Relaxed structures: TaNbCN

In TaNbCN, one Nb atom in 8 was replaced by W or Pb. All runs used one cell of 32 atoms, in which the atoms and the lattice relaxed.

TaNbCN (Pmm2), relaxed in PBE (Quantum ESPRESSO):
{"group": "Pmm2", "cell": {"a": 2.872, "b": 3.011, "c": 5.193}, "sites": [["C", "1a", 0, 0, 0.333], ["N", "1b", 0, 0.5, 0.8341], ["Nb", "1c", 0.5, 0, 0.6648], ["Ta", "1d", 0.5, 0.5, 0.168]]}

W substituting for Nb in TaNbCN (Pmm2), 1 in 8, relaxed in PBE (Quantum ESPRESSO):
{"group": "Fmm2", "cell": {"a": 11.492, "b": 12.012, "c": 10.356}, "sites": [["C", "8d", 0.1234, 0, 0.4554], ["C", "8d", 0.1251, 0, 0.9583], ["C", "16e", 0.1252, 0.2498, 0.9587], ["N", "16e", 0.123, 0.1234, 0.2095], ["N", "16e", 0.1249, 0.1251, 0.7076], ["Nb", "4a", 0, 0, 0.7922], ["Nb", "8b", 0.25, 0.25, 0.293], ["Nb", "8c", 0, 0.2491, 0.2929], ["Nb", "8d", 0.2499, 0, 0.7924], ["Ta", "8c", 0, 0.124, 0.0426], ["Ta", "8c", 0, 0.1246, 0.54], ["Ta", "16e", 0.25, 0.125, 0.5405], ["W", "4a", 0, 0, 0.2934]]}

Pb substituting for Nb in TaNbCN (Pmm2), 1 in 8, relaxed in PBE (Quantum ESPRESSO):
{"group": "Fmm2", "cell": {"a": 11.577, "b": 12.173, "c": 10.493}, "sites": [["C", "8d", 0.1251, 0, 0.9595], ["C", "8d", 0.1286, 0, 0.4771], ["C", "16e", 0.1218, 0.2496, 0.9571], ["N", "16e", 0.1242, 0.1237, 0.7103], ["N", "16e", 0.1395, 0.1425, 0.197], ["Nb", "4a", 0, 0, 0.7945], ["Nb", "8b", 0.25, 0.25, 0.2968], ["Nb", "8c", 0, 0.2466, 0.789], ["Nb", "8d", 0.2474, 0, 0.7899], ["Pb", "4a", 0, 0, 0.296], ["Ta", "8c", 0, 0.1258, 0.546], ["Ta", "8c", 0, 0.129, 0.0405], ["Ta", "16e", 0.2498, 0.1233, 0.5386]]}
